Relaxed structures: Hf3Mn2Pd

In Hf3Mn2Pd, every Hf atom was replaced by Ti or Zr. Each began in the structure of Hf3Mn2Pd, and the atoms and the lattice relaxed within its symmetry.

Zr3Mn2Pd (P4/mmm), relaxed in PBEsol (Quantum ESPRESSO):
{"group": "P4/mmm", "cell": {"a": 3.187, "c": 9.649}, "sites": [["Mn", "2h", 0.5, 0.5, 0.1683], ["Pd", "1d", 0.5, 0.5, 0.5], ["Zr", "1a", 0, 0, 0], ["Zr", "2g", 0, 0, 0.3176]]}

Ti3Mn2Pd (P4/mmm), held on the lattice of Hf3Mn2Pd, relaxed in r2SCAN (VASP):
{"group": "P4/mmm", "cell": {"a": 3.19, "c": 9.596}, "sites": [["Mn", "2h", 0.5, 0.5, 0.1674], ["Pd", "1d", 0.5, 0.5, 0.5], ["Ti", "1a", 0, 0, 0], ["Ti", "2g", 0, 0, 0.3092]]}

Ti3Mn2Pd (P4/mmm), held on the lattice of Hf3Mn2Pd, relaxed in PBEsol (Quantum ESPRESSO):
{"group": "P4/mmm", "cell": {"a": 3.163, "c": 9.555}, "sites": [["Mn", "2h", 0.5, 0.5, 0.1671], ["Pd", "1d", 0.5, 0.5, 0.5], ["Ti", "1a", 0, 0, 0], ["Ti", "2g", 0, 0, 0.3091]]}
